Relaxed structures: W3Ge2Si4

One point defect at a time was put into W3Ge2Si4: Ge-on-Si antisite (next to 5 Si and 5 W); Ge vacancy; W vacancy (next to 2 Ge and 8 Si). The perfect cell has 27 atoms. Its lattice was held, and the atoms relaxed.

A neutral Ge-on-Si antisite (next to 5 Si and 5 W) in W3Ge2Si4 (Fmm2), 27-atom cell, relaxed in PBE (GPAW):
{"group": "Fmm2", "cell": {"a": 13.874, "b": 13.875, "c": 8.009}, "sites": [["Ge", "4a", 0, 0, 0.3322], ["Ge", "8c", 0, 0.1671, 0.8332], ["Ge", "16e", 0.1664, 0.167, 0.3327], ["Si", "4a", 0, 0, 0.001], ["Si", "8c", 0, 0.1663, 0.5054], ["Si", "8d", 0.1666, 0, 0.83], ["Si", "8d", 0.1684, 0, 0.505], ["Si", "16e", 0.1669, 0.1644, 0.0029], ["W", "4a", 0, 0, 0.6662], ["W", "8c", 0, 0.1665, 0.1639], ["W", "8d", 0.1676, 0, 0.1611], ["W", "16e", 0.1668, 0.1654, 0.6652]]}

A neutral Ge vacancy in W3Ge2Si4 (Fmm2), 27-atom cell, relaxed in PBE (GPAW):
26
Lattice="0 0 8.0091 -6.9368 0 4.0045 0 -6.9373 -4.0045" pbc="T T T"
Si -0.044 -6.897 -1.368
Ge -0.049 -2.371 -1.34
Si -2.312 -6.815 -0.028
Si -4.5 -4.668 -0.025
Si -0.125 -4.668 -0.025
Si -2.312 -2.395 -0.011
Si 0 -0.004 0.011
W -6.869 -4.644 1.3
W -2.312 -4.639 1.397
Si -2.312 -6.924 2.667
Ge -4.615 -4.617 2.687
Ge -0.01 -4.617 2.687
Ge -2.312 -2.325 2.689
Si -4.632 -2.279 4.017
Si -2.312 -4.639 4.233
W -4.692 -4.644 5.305
W -6.923 -2.282 5.333
W -2.312 -2.219 5.304
W -4.637 -0.013 5.313
Si -4.58 -6.897 6.641
Ge -4.576 -2.371 6.669
Si -6.929 -2.279 8.022
Si -4.625 -0.004 8.02
W -4.639 -2.282 9.338
W -2.312 -0.06 9.294
W -6.924 -0.013 9.318

A neutral W vacancy (next to 2 Ge and 8 Si) in W3Ge2Si4 (Fmm2), 27-atom cell, relaxed in PBE (GPAW):
{"group": "Fmm2", "cell": {"a": 13.874, "b": 13.875, "c": 8.009}, "sites": [["Ge", "8c", 0, 0.1598, 0.8263], ["Ge", "16e", 0.166, 0.1671, 0.3338], ["Si", "4a", 0, 0, 0.0093], ["Si", "4a", 0, 0, 0.3285], ["Si", "8c", 0, 0.1655, 0.5051], ["Si", "8d", 0.1623, 0, 0.5104], ["Si", "8d", 0.1695, 0, 0.829], ["Si", "16e", 0.1657, 0.1639, 0.0014], ["W", "8c", 0, 0.1649, 0.1655], ["W", "8d", 0.1653, 0, 0.1628], ["W", "16e", 0.1672, 0.1656, 0.6652]]}
